Crystal record: RuPtGa2 (P4/mmm)

This crystal was derived from RuNiGa2 (P4/mmm; itself made from CoFe by substitution) by replacing Ni by Pt.

How was it computed?
Structure relaxed by LDA in the program GPAW. Relaxed separately: the machine-learned potential PET-OMat-S.

Computing times, on virtual CPUs of a shared server
Method | k-points | One run
LDA (GPAW) | 12×12×7 | 75 s on 2 CPUs
SCAN (VASP) | 12×12×7 | not given
PET-OMat-S | n/a | under 1 s on 1 CPU
One run is the wall time to compute the 4-atom cell from scratch, at fixed geometry with those k-points, plus any analysis of its bands, orbitals and charges, which differs between methods.

The density of states is a broadened average over interpolated bands, and can be 20% or more from the value at the Fermi level itself. The Fermi velocity is from interpolated bands, which at times puts it 10 to 20% too low.

Where are the atoms?
The crystal is tetragonal (P4/mmm). Its primitive cell in JSON:
{"lattice_angstrom": [[3.047, 0.0, 0.0], [0.0, 0.0, -3.047], [0.0, 5.8681, 0.0]], "species": ["Pt", "Ga", "Ga", "Ru"], "fractional": [[0.5, 0.5, 0.0], [0.0, 0.0, 0.7357], [0.0, 0.0, 0.2643], [0.5, 0.5, 0.5]]}

What is known of its stability?
At 0 K, PET-OMat-S finds no imaginary vibration in a supercell of 16 atoms.

What does the calculation predict?
Property | Method and value
Formation energy (eV/atom) | LDA gives −0.497, PET-OMat-S gives −0.452
Volume per atom (Å³) | LDA gives 13.62, PET-OMat-S gives 14.47
Bulk modulus (GPa) | PET-OMat-S gives 182
Density of states at E_F (states/eV per atom) | LDA gives 0.26
Mean Fermi velocity (10⁵ m/s) | LDA gives 7.6

It has no band gap in LDA, and the states at the Fermi level are mainly Ru d and Pt d.